Relaxed structures: MgTiCo6C2

In MgTiCo6C2, every Mg atom was replaced by Li, Zn, Ag or Cd. Each began in the structure of MgTiCo6C2, and the atoms and the lattice relaxed within its symmetry.

MgTiCo6C2 (P4/mmm), relaxed in PBEsol (GPAW):
{"group": "P4/mmm", "cell": {"a": 3.721, "c": 7.478}, "sites": [["C", "2h", 0.5, 0.5, 0.2539], ["Co", "1c", 0.5, 0.5, 0], ["Co", "1d", 0.5, 0.5, 0.5], ["Co", "4i", 0, 0.5, 0.2349], ["Mg", "1b", 0, 0, 0.5], ["Ti", "1a", 0, 0, 0]]}

AgTiCo6C2 (P4/mmm), held on the lattice of MgTiCo6C2, spin-polarized, relaxed in PBEsol (GPAW):
{"group": "P4/mmm", "cell": {"a": 3.721, "c": 7.478}, "sites": [["Ag", "1b", 0, 0, 0.5], ["C", "2h", 0.5, 0.5, 0.2535], ["Co", "1c", 0.5, 0.5, 0], ["Co", "1d", 0.5, 0.5, 0.5], ["Co", "4i", 0, 0.5, 0.2313], ["Ti", "1a", 0, 0, 0]]}
